Computed properties of Sn4Ge6SiC (Cm)

Sn4Ge6SiC was built from Sn2Ge3C (Imm2; itself made from Ge by substitution) by replacing 50% of the C by Si in an ordered pattern.

How was it computed?
We optimised the atoms and lattice with plane-wave r2SCAN in our DFT code, keeping the symmetry. For comparison we relaxed it with the hybrid HSE06 (our DFT code) and PBEsol (our DFT code).

Computing times, on virtual CPUs of a shared AMD EPYC server
Method | k-points | One run
r2SCAN (our DFT code) | 6×6×5 | 4.7 min on 1 CPU
PBEsol (our DFT code) | 6×6×5 | 3 min on 1 CPU
r2SCAN+rVV10 (VASP) | 6×6×5 | not given
r2SCAN-L (VASP) | 6×6×5 | not given
HSE06 (our DFT code) | 6×6×5 | 2.2 min on 12 CPUs
One run is the wall time to compute the 12-atom cell from scratch, at fixed geometry with those k-points, plus any analysis of its bands, orbitals and charges, which differs between methods.

The formation energy's elemental references include diamond-cubic C. HSE06 tends to make a metal's bands too wide and its moments too large, so a GGA is often nearer to measurement. The density of states is a broadened average over interpolated bands, and can be 20% or more from the value at the Fermi level itself.

Where are the atoms?
{"space_group": "Cm (No. 8)", "abc_angstrom": [7.073, 12.242, 7.068], "angles": [90, 109.74, 90], "sites": [["Si", "2a", 0.4961, 0, 0.0002], ["C", "2a", 0.0045, 0, 0.4953], ["Ge", "4b", 0.1135, 0.341, 0.8896], ["Ge", "4b", 0.1071, 0.135, 0.3919], ["Ge", "2a", 0.6821, 0, 0.3794], ["Ge", "2a", 0.1219, 0, 0.8136], ["Sn", "4b", 0.0034, 0.3323, 0.5008], ["Sn", "4b", 0.4987, 0.3431, 0.9984]]}

What does the calculation predict?
Property | r2SCAN | HSE06 | PBEsol
Formation energy (eV/atom) | 0.252 | 0.270 | 0.236
Volume per atom (Å³) | 24.00 | 23.91 | 23.79
Bulk modulus (GPa) | 67 | n/a | 64
Density of states within 0.4 eV of E_F (states/eV per atom) | 0.10 | 0.06 | 0.15
Shear modulus (GPa) | 44 | n/a | 36
Debye temperature from elasticity (K) | 322 | n/a | 295

It has no band gap in r2SCAN. It has none in HSE06 either.

What is known of its stability?
At 0 K, PBEsol finds no imaginary vibration at the zone centre. In r2SCAN it is unstable against its elements.